Relaxed structures: CoRu

Films of CoRu with (001) faces were cut to different thicknesses. Each has the bulk's composition, and bare surfaces. The in-plane lattice was held at the bulk's, and all atoms relaxed.

The (001) surface of CoRu (Cmcm), 5.9 Å film, spin-polarized, relaxed in PBEsol:
6
Lattice="4.8393 -0.0004 0 -0.6751 2.4659 0 0 0 16.9122" pbc="T T F"
Co 2.648 1.388 6.433
Ru 0.2 2.043 6.635
Ru 3.976 0.426 8.456
Co 1.561 1.09 8.456
Ru 0.2 2.043 10.278
Co 2.648 1.388 10.479

The (001) surface of CoRu (Cmcm), 7.8 Å film, spin-polarized, relaxed in PBEsol:
8
Lattice="4.8393 -0.0004 0 -0.6751 2.4659 0 0 0 18.8683" pbc="T T F"
Co 2.624 1.381 6.437
Ru 0.178 2.037 6.617
Ru 3.967 0.423 8.438
Co 1.521 1.079 8.44
Co 2.643 1.386 10.428
Ru 0.197 2.042 10.43
Ru 3.986 0.429 12.252
Co 1.54 1.084 12.431

The (001) surface of CoRu (Cmcm), 9.8 Å film, spin-polarized, relaxed in PBEsol:
10
Lattice="4.8393 -0.0004 0 -0.6751 2.4659 0 0 0 20.8244" pbc="T T F"
Co 2.639 1.385 6.437
Ru 0.2 2.043 6.618
Ru 3.966 0.423 8.427
Co 1.524 1.08 8.451
Co 2.693 1.4 10.412
Ru 0.21 2.046 10.412
Ru 3.966 0.423 12.397
Co 1.524 1.08 12.374
Ru 0.2 2.043 14.207
Co 2.639 1.385 14.388

The (001) surface of CoRu (Cmcm), 11.7 Å film, spin-polarized, relaxed in PBEsol:
12
Lattice="4.8393 -0.0004 0 -0.6751 2.4659 0 0 0 22.7805" pbc="T T F"
Co 2.633 1.384 6.445
Ru 0.195 2.041 6.619
Ru 3.943 0.417 8.435
Co 1.506 1.075 8.453
Co 2.685 1.398 10.419
Ru 0.21 2.045 10.41
Ru 3.954 0.42 12.371
Co 1.479 1.068 12.361
Co 2.659 1.391 14.328
Ru 0.221 2.049 14.346
Ru 3.969 0.424 16.161
Co 1.531 1.082 16.335
